Relaxed structures: Ga8Te3Se3S2

A uniaxial stress strained Ga8Te3Se3S2 along [010]. Positive strain is tensile. Indices refer to the conventional cell of the ordered crystal (Cm). The atoms and the rest of the lattice relaxed, so that the only stress is the imposed one.

Ga8Te3Se3S2 (Cm), +1.5% uniaxial strain along [010], relaxed in PBE+D3(BJ) (GPAW):
{"group": "Cm", "cell": {"a": 32.952, "b": 3.916, "c": 6.617, "beta": 99.83}, "sites": [["Ga", "2a", 0.0907, 0, 0.7535], ["Ga", "2a", 0.0911, 0.5, 0.2673], ["Ga", "2a", 0.1662, 0, 0.825], ["Ga", "2a", 0.1667, 0.5, 0.3228], ["Ga", "2a", 0.3343, 0, 0.6683], ["Ga", "2a", 0.3347, 0.5, 0.1871], ["Ga", "2a", 0.4098, 0, 0.7434], ["Ga", "2a", 0.41, 0.5, 0.2353], ["S", "2a", 0.1956, 0.5, 0.0143], ["S", "2a", 0.3042, 0.5, 0.4862], ["Se", "2a", 0.0552, 0, 0.3932], ["Se", "2a", 0.2024, 0, 0.5179], ["Se", "2a", 0.4451, 0, 0.1049], ["Te", "2a", 0.0489, 0.5, 0.8895], ["Te", "2a", 0.2924, 0, 0.9789], ["Te", "2a", 0.4525, 0.5, 0.6123]]}

Ga8Te3Se3S2 (Cm), +3% uniaxial strain along [010], relaxed in PBE+D3(BJ) (GPAW):
{"group": "Cm", "cell": {"a": 32.819, "b": 3.973, "c": 6.593, "beta": 99.71}, "sites": [["Ga", "2a", 0.0906, 0, 0.7528], ["Ga", "2a", 0.0912, 0.5, 0.267], ["Ga", "2a", 0.1664, 0, 0.8227], ["Ga", "2a", 0.1671, 0.5, 0.3209], ["Ga", "2a", 0.3341, 0, 0.6701], ["Ga", "2a", 0.3343, 0.5, 0.1888], ["Ga", "2a", 0.4099, 0.5, 0.2358], ["Ga", "2a", 0.4099, 0, 0.7442], ["S", "2a", 0.1955, 0.5, 0.0101], ["S", "2a", 0.3042, 0.5, 0.4904], ["Se", "2a", 0.0554, 0, 0.391], ["Se", "2a", 0.2026, 0, 0.514], ["Se", "2a", 0.445, 0, 0.1071], ["Te", "2a", 0.0491, 0.5, 0.8876], ["Te", "2a", 0.2923, 0, 0.983], ["Te", "2a", 0.4524, 0.5, 0.6143]]}

Ga8Te3Se3S2 (Cm), +4.5% uniaxial strain along [010], relaxed in PBE+D3(BJ) (GPAW):
{"group": "Cm", "cell": {"a": 32.623, "b": 4.031, "c": 6.565, "beta": 99.34}, "sites": [["Ga", "2a", 0.0904, 0, 0.7459], ["Ga", "2a", 0.0912, 0.5, 0.2612], ["Ga", "2a", 0.1666, 0, 0.8126], ["Ga", "2a", 0.1676, 0.5, 0.3119], ["Ga", "2a", 0.3338, 0.5, 0.1976], ["Ga", "2a", 0.3339, 0, 0.6795], ["Ga", "2a", 0.4099, 0.5, 0.2419], ["Ga", "2a", 0.4101, 0, 0.7512], ["S", "2a", 0.1954, 0.5, 0.9973], ["S", "2a", 0.3043, 0.5, 0.5031], ["Se", "2a", 0.0554, 0, 0.3833], ["Se", "2a", 0.2029, 0, 0.5018], ["Se", "2a", 0.4449, 0, 0.115], ["Te", "2a", 0.0492, 0.5, 0.8809], ["Te", "2a", 0.292, 0, 0.9955], ["Te", "2a", 0.4523, 0.5, 0.6212]]}

Ga8Te3Se3S2 (Cm), +4.5% uniaxial strain along [010], other dimensions held, relaxed in PBE+D3(BJ) (GPAW):
{"group": "Cm", "cell": {"a": 33.068, "b": 4.031, "c": 6.641, "beta": 99.88}, "sites": [["Ga", "2a", 0.0907, 0, 0.7508], ["Ga", "2a", 0.0914, 0.5, 0.2646], ["Ga", "2a", 0.1662, 0, 0.8208], ["Ga", "2a", 0.167, 0.5, 0.3177], ["Ga", "2a", 0.3343, 0.5, 0.1913], ["Ga", "2a", 0.3345, 0, 0.6722], ["Ga", "2a", 0.4096, 0.5, 0.2379], ["Ga", "2a", 0.41, 0, 0.7469], ["S", "2a", 0.1946, 0.5, 0.0068], ["S", "2a", 0.3053, 0.5, 0.494], ["Se", "2a", 0.0565, 0, 0.3885], ["Se", "2a", 0.2014, 0, 0.511], ["Se", "2a", 0.4439, 0, 0.1102], ["Te", "2a", 0.0499, 0.5, 0.8846], ["Te", "2a", 0.2932, 0, 0.9855], ["Te", "2a", 0.4515, 0.5, 0.6171]]}
